Relaxed structures: YPdAuIn

Films of YPdAuIn with (110) faces were cut to different thicknesses. Each has the bulk's composition, and bare surfaces. The in-plane lattice was held at the bulk's, and all atoms relaxed.

The (110) surface of YPdAuIn (F-43m), 4.8 Å film, relaxed in r2SCAN:
8
Lattice="6.8522 0 0 0 4.8453 0 0 0 15.4009" pbc="T T F"
Au 1.564 0 6.42
Y 3.434 2.423 6.498
In 6.796 2.423 6.611
Pd 5.337 0 6.685
Pd 1.911 2.423 8.716
In 3.369 0 8.79
Y 0.008 0 8.903
Au 4.99 2.423 8.98

The (110) surface of YPdAuIn (F-43m), 4.8 Å film, relaxed in PBEsol:
8
Lattice="6.7907 0 0 0 4.8018 0 0 0 15.4009" pbc="T T F"
Au 1.545 0 6.451
Y 3.405 2.401 6.492
In 6.738 2.401 6.617
Pd 5.288 0 6.697
Pd 1.893 2.401 8.703
In 3.343 0 8.784
Y 0.01 0 8.909
Au 4.94 2.401 8.95

The (110) surface of YPdAuIn (F-43m), 7.2 Å film, relaxed in r2SCAN:
12
Lattice="6.8522 0 0 0 4.8453 0 0 0 17.8017" pbc="T T F"
Au 1.599 0 6.375
Y 3.383 2.423 6.447
In 6.793 2.423 6.484
Pd 5.245 0 6.701
Y 0.096 0 8.901
In 3.442 0 8.901
Pd 1.896 2.423 8.901
Au 5.066 2.423 8.901
Pd 5.245 0 11.101
In 6.793 2.423 11.318
Au 1.599 0 11.427
Y 3.383 2.423 11.355

The (110) surface of YPdAuIn (F-43m), 7.2 Å film, relaxed in PBEsol:
12
Lattice="6.7907 0 0 0 4.8018 0 0 0 17.8017" pbc="T T F"
Y 3.374 2.401 6.446
Au 1.617 0 6.461
In 6.754 2.401 6.537
Pd 5.184 0 6.703
Y 0.052 0 8.901
In 3.385 0 8.901
Pd 1.864 2.401 8.901
Au 4.981 2.401 8.901
Pd 5.184 0 11.098
Au 1.617 0 11.341
In 6.754 2.401 11.265
Y 3.374 2.401 11.355

The (110) surface of YPdAuIn (F-43m), 9.6 Å film, relaxed in r2SCAN:
16
Lattice="6.8522 0 0 0 4.8453 0 0 0 20.2026" pbc="T T F"
Y 3.414 2.423 6.387
Au 1.633 0 6.487
In 6.821 2.423 6.454
Pd 5.237 0 6.676
Pd 1.813 2.423 8.767
Au 5.068 2.423 8.797
Y 0.008 0 8.934
In 3.414 0 8.88
Y 3.435 2.423 11.269
In 6.841 2.423 11.322
Au 1.642 0 11.406
Pd 5.239 0 11.436
Pd 1.811 2.423 13.527
In 3.395 0 13.749
Au 5.059 2.423 13.716
Y 6.84 0 13.815

The (110) surface of YPdAuIn (F-43m), 9.6 Å film, relaxed in PBEsol:
16
Lattice="6.7907 0 0 0 4.8018 0 0 0 20.2026" pbc="T T F"
Y 3.393 2.401 6.4
Au 1.635 0 6.547
In 6.768 2.401 6.499
Pd 5.173 0 6.708
Pd 1.797 2.401 8.776
Au 5.012 2.401 8.803
Y 0.004 0 8.942
In 3.381 0 8.919
Y 3.399 2.401 11.26
In 6.777 2.401 11.283
Au 1.616 0 11.399
Pd 5.193 0 11.426
Pd 1.778 2.401 13.494
In 3.372 0 13.703
Au 5.03 2.401 13.656
Y 6.788 0 13.802
